Relaxed structures: ScN

In ScN, a fraction x of the Sc atoms was replaced by Ga. Every composition used one cell of 16 atoms with 8 of these sites, and the atoms and the lattice relaxed.

ScN (F-43m), relaxed in HSE06 (VASP):
{"group": "F-43m", "cell": {"a": 4.874}, "sites": [["N", "4d", 0.25, 0.25, 0.75], ["Sc", "4a", 0, 0, 0]]}

Sc3GaN4 (P-43m), relaxed in HSE06 (VASP):
{"group": "P-43m", "cell": {"a": 4.785}, "sites": [["Ga", "1b", 0.5, 0.5, 0.5], ["N", "4e", 0.258, 0.258, 0.258], ["Sc", "3d", 0, 0, 0.5]]}

Sc3GaN4 (P-43m), relaxed in r2SCAN (VASP):
{"group": "P-43m", "cell": {"a": 4.794}, "sites": [["Ga", "1b", 0.5, 0.5, 0.5], ["N", "4e", 0.2584, 0.2584, 0.2584], ["Sc", "3d", 0, 0, 0.5]]}

Sc3GaN4 (P-43m), relaxed in LDA (Quantum ESPRESSO):
{"group": "P-43m", "cell": {"a": 4.719}, "sites": [["Ga", "1b", 0.5, 0.5, 0.5], ["N", "4e", 0.2578, 0.2578, 0.2578], ["Sc", "3d", 0, 0, 0.5]]}

Sc3Ga5N8 (I-4m2), relaxed in PBEsol (VASP):
{"group": "I-4m2", "cell": {"a": 6.557, "c": 9.262}, "sites": [["Ga", "2d", 0, 0.5, 0.75], ["Ga", "8g", 0.2488, 0.2488, 0], ["N", "8i", 0, 0.2494, 0.1168], ["N", "8i", 0, 0.2591, 0.6205], ["Sc", "2c", 0, 0.5, 0.25], ["Sc", "4e", 0, 0, 0.2498]]}

Sc3Ga5N8 (I-4m2), relaxed in r2SCAN (VASP):
{"group": "I-4m2", "cell": {"a": 6.585, "c": 9.297}, "sites": [["Ga", "2d", 0, 0.5, 0.75], ["Ga", "8g", 0.2487, 0.2487, 0], ["N", "8i", 0, 0.2495, 0.1163], ["N", "8i", 0, 0.2594, 0.6203], ["Sc", "2c", 0, 0.5, 0.25], ["Sc", "4e", 0, 0, 0.2496]]}

Sc3Ga5N8 (I-4m2), relaxed in LDA (Quantum ESPRESSO):
{"group": "I-4m2", "cell": {"a": 6.499, "c": 9.178}, "sites": [["Ga", "2d", 0, 0.5, 0.75], ["Ga", "8g", 0.249, 0.249, 0], ["N", "8i", 0, 0.2493, 0.1169], ["N", "8i", 0, 0.2592, 0.6205], ["Sc", "2c", 0, 0.5, 0.25], ["Sc", "4e", 0, 0, 0.25]]}

ScGa3N4 (P-43m), relaxed in HSE06 (VASP):
{"group": "P-43m", "cell": {"a": 4.595}, "sites": [["Ga", "3d", 0, 0, 0.5], ["N", "4e", 0.2409, 0.2409, 0.2409], ["Sc", "1b", 0.5, 0.5, 0.5]]}

ScGa3N4 (P-43m), relaxed in PBEsol (VASP):
{"group": "P-43m", "cell": {"a": 4.588}, "sites": [["Ga", "3d", 0, 0, 0.5], ["N", "4e", 0.2411, 0.2411, 0.2411], ["Sc", "1b", 0.5, 0.5, 0.5]]}

ScGa3N4 (P-43m), relaxed in r2SCAN (VASP):
{"group": "P-43m", "cell": {"a": 4.603}, "sites": [["Ga", "3d", 0, 0, 0.5], ["N", "4e", 0.2407, 0.2407, 0.2407], ["Sc", "1b", 0.5, 0.5, 0.5]]}

ScGa3N4 (P-43m), relaxed in LDA (Quantum ESPRESSO):
{"group": "P-43m", "cell": {"a": 4.549}, "sites": [["Ga", "3d", 0, 0, 0.5], ["N", "4e", 0.2412, 0.2412, 0.2412], ["Sc", "1b", 0.5, 0.5, 0.5]]}
